Relaxed structures: HfMo2N3

The Mo and Hf atoms of HfMo2N3 were arranged in different patterns on the sites that they share. All patterns used one cell of 12 atoms with 6 of these sites, and the atoms and the lattice relaxed.

HfMo2N3 (C2/m), C2/m order with 33% unlike pairs, unstable to distortion according to a learned potential, relaxed in PBE (VASP):
{"group": "C2/m", "cell": {"a": 12.542, "b": 2.955, "c": 7.661, "beta": 115.3}, "sites": [["Hf", "4i", 0.1597, 0.5, 0.3203], ["Mo", "2a", 0, 0, 0], ["Mo", "2d", 0, 0.5, 0.5], ["Mo", "4i", 0.1655, 0, 0.8314], ["N", "4i", 0.0252, 0, 0.3074], ["N", "4i", 0.1384, 0.5, 0.02], ["N", "4i", 0.1954, 0.5, 0.639]]}

HfMo2N3 (C2/m), C2/m order with 50% unlike pairs, relaxed in PBE (VASP):
{"group": "C2/m", "cell": {"a": 12.596, "b": 2.966, "c": 7.62, "beta": 115.25}, "sites": [["Hf", "2b", 0, 0.5, 0], ["Hf", "2c", 0, 0, 0.5], ["Mo", "4i", 0.1736, 0, 0.3456], ["Mo", "4i", 0.1737, 0.5, 0.8474], ["N", "4i", 0.0312, 0, 0.8102], ["N", "4i", 0.137, 0.5, 0.5283], ["N", "4i", 0.1963, 0.5, 0.1458]]}

HfMo2N3 (Cm), relaxed in PBE (VASP):
{"group": "Cm", "cell": {"a": 12.533, "b": 2.965, "c": 7.658, "beta": 115.29}, "sites": [["Hf", "2a", 0.3293, 0, 0.6548], ["Hf", "2a", 0.4995, 0, 0.4908], ["Mo", "2a", 0.0048, 0, 0.0028], ["Mo", "2a", 0.1586, 0.5, 0.3108], ["Mo", "2a", 0.1718, 0, 0.8386], ["Mo", "2a", 0.3268, 0.5, 0.1445], ["N", "2a", 0.0269, 0, 0.3008], ["N", "2a", 0.1374, 0.5, 0.0172], ["N", "2a", 0.1963, 0.5, 0.6365], ["N", "2a", 0.3021, 0, 0.3448], ["N", "2a", 0.3657, 0, 0.9691], ["N", "2a", 0.4742, 0.5, 0.692]]}
